Relaxed structures: LaRu2P2

In LaRu2P2, every La atom was replaced by Ca or Ba. Each began in the structure of LaRu2P2, and the atoms and the lattice relaxed within its symmetry.

BaRu2P2 (I4/mmm), relaxed in r2SCAN (our DFT code):
{"group": "I4/mmm", "cell": {"a": 4.034, "c": 12.245}, "sites": [["Ba", "2a", 0, 0, 0], ["P", "4e", 0, 0, 0.3423], ["Ru", "4d", 0, 0.5, 0.25]]}

CaRu2P2 (I4/mmm), held on the lattice of LaRu2P2, relaxed in PBEsol (our DFT code):
{"group": "I4/mmm", "cell": {"a": 4.015, "c": 10.583}, "sites": [["Ca", "2a", 0, 0, 0], ["P", "4e", 0, 0, 0.3587], ["Ru", "4d", 0, 0.5, 0.25]]}

CaRu2P2 (I4/mmm), held on the lattice of LaRu2P2, relaxed in PBE (Quantum ESPRESSO):
{"group": "I4/mmm", "cell": {"a": 4.046, "c": 10.875}, "sites": [["Ca", "2a", 0, 0, 0], ["P", "4e", 0, 0, 0.3562], ["Ru", "4d", 0, 0.5, 0.25]]}

CaRu2P2 (I4/mmm), held on the lattice of LaRu2P2, relaxed in r2SCAN (our DFT code):
{"group": "I4/mmm", "cell": {"a": 4.026, "c": 10.966}, "sites": [["Ca", "2a", 0, 0, 0], ["P", "4e", 0, 0, 0.3541], ["Ru", "4d", 0, 0.5, 0.25]]}
